Relaxed structures: GeSb2Te4

In a sheet of GeSb2Te4, every Te atom was replaced by S or Se. Each began in the structure of GeSb2Te4, and the atoms and the in-plane lattice relaxed within its symmetry.

A sheet of GeSb2S4, relaxed in PBEsol:
7
Lattice="3.8063 0 0 -1.9031 3.2963 0 0 0 22.9911" pbc="T T F"
S 0 0 6.58
Sb 0 2.198 8.033
S 1.903 1.099 9.866
Sb 0 0 11.684
S 0 2.198 13.195
Ge 1.903 1.099 15.234
S 0 0 16.39

A sheet of GeSb2Se4, relaxed in PBEsol:
7
Lattice="3.9472 0 0 -1.9736 3.4184 0 0 0 23.5022" pbc="T T F"
Se 0 0 6.588
Sb 0 2.279 8.151
Se 1.974 1.139 10.056
Sb 0 0 11.941
Se 0 2.279 13.551
Ge 1.974 1.139 15.622
Se 0 0 16.889
